Relaxed structures: La3RuIn

Films of La3RuIn with (10-10) faces were cut to different thicknesses. Each has the bulk's composition, and bare surfaces. Indices refer to the conventional cell of the ordered crystal (P63/mmc). The in-plane lattice was held at the bulk's, and all atoms relaxed.

La3RuIn (P63/mmc), relaxed in PBEsol:
{"group": "P6_3/mmc", "cell": {"a": 7.493, "c": 5.878}, "sites": [["In", "2d", "1/3", "2/3", 0.75], ["La", "6h", 0.1814, 0.3629, 0.25], ["Ru", "2a", 0, 0, 0]]}

La3RuIn (P63/mmc), relaxed in r2SCAN+rVV10:
{"group": "P6_3/mmc", "cell": {"a": 7.573, "c": 5.936}, "sites": [["In", "2d", "1/3", "2/3", 0.75], ["La", "6h", 0.1805, 0.3611, 0.25], ["Ru", "2a", 0, 0, 0]]}

The (10-10) surface of La3RuIn (P63/mmc), 6.5 Å film, relaxed in r2SCAN:
10
Lattice="5.9785 0 0 0 7.6295 0 0 0 17.7094" pbc="T T F"
La 4.484 3.815 6.643
In 4.484 0 6.941
La 1.495 1.623 7.733
La 1.495 6.006 7.733
Ru 0 3.815 8.855
Ru 2.989 3.815 8.855
La 4.484 1.623 9.977
La 4.484 6.006 9.977
In 1.495 0 10.769
La 1.495 3.815 11.066

The (10-10) surface of La3RuIn (P63/mmc), 6.5 Å film, relaxed in PBEsol:
10
Lattice="5.8784 0 0 0 7.4929 0 0 0 17.7094" pbc="T T F"
La 4.409 3.746 6.631
In 4.409 0 6.996
La 1.47 1.605 7.718
La 1.47 5.888 7.718
Ru 0 3.746 8.855
Ru 2.939 3.746 8.855
La 4.409 1.605 9.991
La 4.409 5.888 9.991
In 1.47 0 10.713
La 1.47 3.746 11.078

The (10-10) surface of La3RuIn (P63/mmc), 6.5 Å film, relaxed in r2SCAN+rVV10:
10
Lattice="5.9362 0 0 0 7.5726 0 0 0 17.7094" pbc="T T F"
La 4.452 3.786 6.63
In 4.452 0 6.953
La 1.484 1.611 7.724
La 1.484 5.961 7.724
Ru 0 3.786 8.855
Ru 2.968 3.786 8.855
La 4.452 1.611 9.986
La 4.452 5.961 9.986
In 1.484 0 10.756
La 1.484 3.786 11.079

The (10-10) surface of La3RuIn (P63/mmc), 13.0 Å film, relaxed in r2SCAN:
20
Lattice="5.9785 0 0 0 7.6295 0 0 0 24.1984" pbc="T T F"
La 4.484 3.815 6.477
In 4.484 0 6.988
La 1.495 1.631 7.725
La 1.495 5.999 7.725
Ru 0.02 3.815 8.677
Ru 2.969 3.815 8.677
La 4.484 1.771 10.037
La 4.484 5.859 10.037
In 1.495 0 11.042
La 1.495 3.815 11.085
La 4.484 0 13.113
In 4.484 3.815 13.156
La 1.495 2.044 14.161
La 1.495 5.586 14.161
Ru 3.01 0 15.521
Ru 5.958 0 15.521
La 4.484 2.184 16.474
La 4.484 5.446 16.474
In 1.495 3.815 17.21
La 1.495 0 17.721

The (10-10) surface of La3RuIn (P63/mmc), 13.0 Å film, relaxed in PBEsol:
20
Lattice="5.8784 0 0 0 7.4929 0 0 0 24.1984" pbc="T T F"
La 4.409 3.746 6.542
In 4.409 0 7.076
La 1.47 1.601 7.787
La 1.47 5.891 7.787
Ru 0.014 3.746 8.754
Ru 2.925 3.746 8.754
La 4.409 1.731 10.1
La 4.409 5.762 10.1
In 1.47 0 11.043
La 1.47 3.746 11.153
La 4.409 0 13.045
In 4.409 3.746 13.156
La 1.47 2.016 14.098
La 1.47 5.477 14.098
Ru 2.954 0 15.445
Ru 5.864 0 15.445
La 4.409 2.145 16.412
La 4.409 5.348 16.412
In 1.47 3.746 17.123
La 1.47 0 17.656

The (10-10) surface of La3RuIn (P63/mmc), 13.0 Å film, relaxed in r2SCAN+rVV10:
20
Lattice="5.9362 0 0 0 7.5726 0 0 0 24.1984" pbc="T T F"
La 4.452 3.786 6.492
In 4.452 0 7.015
La 1.484 1.615 7.745
La 1.484 5.957 7.745
Ru 0.018 3.786 8.704
Ru 2.95 3.786 8.704
La 4.452 1.75 10.064
La 4.452 5.822 10.064
In 1.484 0 11.046
La 1.484 3.786 11.11
La 4.452 0 13.088
In 4.452 3.786 13.153
La 1.484 2.036 14.135
La 1.484 5.537 14.135
Ru 2.986 0 15.494
Ru 5.918 0 15.494
La 4.452 2.171 16.453
La 4.452 5.401 16.453
In 1.484 3.786 17.183
La 1.484 0 17.707

The (10-10) surface of La3RuIn (P63/mmc), 19.5 Å film, relaxed in r2SCAN:
30
Lattice="5.9785 0 0 0 7.6295 0 0 0 30.6874" pbc="T T F"
La 4.484 3.815 6.424
In 4.484 0 6.923
La 1.495 1.63 7.66
La 1.495 6 7.66
Ru 0.02 3.815 8.62
Ru 2.969 3.815 8.62
La 4.484 1.763 9.96
La 4.484 5.866 9.96
In 1.495 0 10.962
La 1.495 3.815 11.042
La 4.484 0 12.984
In 4.484 3.815 13.126
La 1.495 2.046 14.141
La 1.495 5.584 14.141
Ru 0 0 15.344
Ru 2.989 0 15.344
La 4.484 2.046 16.547
La 4.484 5.584 16.547
In 1.495 3.815 17.561
La 1.495 0 17.704
La 4.484 3.815 19.646
In 4.484 0 19.726
La 1.495 1.763 20.727
La 1.495 5.866 20.727
Ru 3.009 3.815 22.068
Ru 5.958 3.815 22.068
La 4.484 1.63 23.028
La 4.484 6 23.028
In 1.495 0 23.764
La 1.495 3.815 24.263

The (10-10) surface of La3RuIn (P63/mmc), 19.5 Å film, relaxed in PBEsol:
30
Lattice="5.8784 0 0 0 7.4929 0 0 0 30.6874" pbc="T T F"
La 4.409 3.746 6.55
In 4.409 0 7.062
La 1.47 1.6 7.781
La 1.47 5.893 7.781
Ru 0.015 3.746 8.76
Ru 2.924 3.746 8.76
La 4.409 1.721 10.082
La 4.409 5.772 10.082
In 1.47 0 11.031
La 1.47 3.746 11.166
La 4.409 0 12.997
In 4.409 3.746 13.179
La 1.47 2.028 14.15
La 1.47 5.465 14.15
Ru 0 0 15.344
Ru 2.939 0 15.344
La 4.409 2.028 16.537
La 4.409 5.465 16.537
In 1.47 3.746 17.509
La 1.47 0 17.691
La 4.409 3.746 19.522
In 4.409 0 19.657
La 1.47 1.721 20.606
La 1.47 5.772 20.606
Ru 2.954 3.746 21.928
Ru 5.863 3.746 21.928
La 4.409 1.6 22.906
La 4.409 5.893 22.906
In 1.47 0 23.625
La 1.47 3.746 24.137

The (10-10) surface of La3RuIn (P63/mmc), 19.5 Å film, relaxed in r2SCAN+rVV10:
30
Lattice="5.9362 0 0 0 7.5726 0 0 0 30.6874" pbc="T T F"
La 4.452 3.786 6.463
In 4.452 0 6.971
La 1.484 1.615 7.705
La 1.484 5.958 7.705
Ru 0.018 3.786 8.673
Ru 2.95 3.786 8.673
La 4.452 1.743 10.012
La 4.452 5.829 10.012
In 1.484 0 10.993
La 1.484 3.786 11.093
La 4.452 0 12.987
In 4.452 3.786 13.148
La 1.484 2.043 14.144
La 1.484 5.53 14.144
Ru 0 0 15.344
Ru 2.968 0 15.344
La 4.452 2.043 16.544
La 4.452 5.53 16.544
In 1.484 3.786 17.54
La 1.484 0 17.7
La 4.452 3.786 19.595
In 4.452 0 19.694
La 1.484 1.743 20.676
La 1.484 5.829 20.676
Ru 2.986 3.786 22.015
Ru 5.918 3.786 22.015
La 4.452 1.615 22.982
La 4.452 5.958 22.982
In 1.484 0 23.716
La 1.484 3.786 24.224
